Relaxed structures: ZnSe

A uniaxial stress strained ZnSe along [110]. Positive strain is tensile. The atoms and the rest of the lattice relaxed, so that the only stress is the imposed one.

ZnSe (F-43m), +1.5% uniaxial strain along [110], relaxed in r2SCAN (VASP):
{"group": "Imm2", "cell": {"a": 4.005, "b": 4.066, "c": 5.615}, "sites": [["Se", "2b", 0, 0.5, 0.7513], ["Zn", "2a", 0, 0, 0.9987]]}

ZnSe (F-43m), +3% uniaxial strain along [110], relaxed in r2SCAN (VASP):
{"group": "Imm2", "cell": {"a": 4.005, "b": 4.126, "c": 5.563}, "sites": [["Se", "2b", 0, 0.5, 0.7526], ["Zn", "2a", 0, 0, 0.9974]]}

ZnSe (F-43m), +3% uniaxial strain along [110], relaxed in PBEsol (Quantum ESPRESSO):
{"group": "Imm2", "cell": {"a": 3.982, "b": 4.1, "c": 5.524}, "sites": [["Se", "2b", 0, 0.5, 0.7526], ["Zn", "2a", 0, 0, 0.9974]]}

ZnSe (F-43m), +3% uniaxial strain along [110], relaxed in r2SCAN+D3(BJ) (GPAW):
{"group": "Imm2", "cell": {"a": 3.977, "b": 4.093, "c": 5.514}, "sites": [["Se", "2b", 0, 0.5, 0.7525], ["Zn", "2a", 0, 0, 0.9975]]}

ZnSe (F-43m), +4.5% uniaxial strain along [110], relaxed in r2SCAN (VASP):
{"group": "Imm2", "cell": {"a": 4.008, "b": 4.186, "c": 5.509}, "sites": [["Se", "2b", 0, 0.5, 0.2464], ["Zn", "2a", 0, 0, 0.0036]]}

ZnSe (F-43m), +4.5% uniaxial strain along [110], relaxed in PBEsol (Quantum ESPRESSO):
{"group": "Imm2", "cell": {"a": 3.983, "b": 4.159, "c": 5.469}, "sites": [["Se", "2b", 0, 0.5, 0.2462], ["Zn", "2a", 0, 0, 0.0038]]}

ZnSe (F-43m), +4.5% uniaxial strain along [110], relaxed in r2SCAN+D3(BJ) (GPAW):
{"group": "Imm2", "cell": {"a": 3.98, "b": 4.153, "c": 5.458}, "sites": [["Se", "2b", 0, 0.5, 0.7537], ["Zn", "2a", 0, 0, 0.9963]]}

ZnSe (F-43m), +4.5% uniaxial strain along [110], other dimensions held, relaxed in r2SCAN (VASP):
{"group": "Imm2", "cell": {"a": 4.006, "b": 4.186, "c": 5.665}, "sites": [["Se", "2b", 0, 0.5, 0.7532], ["Zn", "2a", 0, 0, 0.9968]]}

ZnSe (F-43m), +4.5% uniaxial strain along [110], other dimensions held, relaxed in PBEsol (Quantum ESPRESSO):
{"group": "Imm2", "cell": {"a": 3.98, "b": 4.159, "c": 5.629}, "sites": [["Se", "2b", 0, 0.5, 0.7534], ["Zn", "2a", 0, 0, 0.9966]]}

ZnSe (F-43m), +4.5% uniaxial strain along [110], other dimensions held, relaxed in r2SCAN+D3(BJ) (GPAW):
{"group": "Imm2", "cell": {"a": 3.974, "b": 4.153, "c": 5.62}, "sites": [["Se", "2b", 0, 0.5, 0.7534], ["Zn", "2a", 0, 0, 0.9966]]}
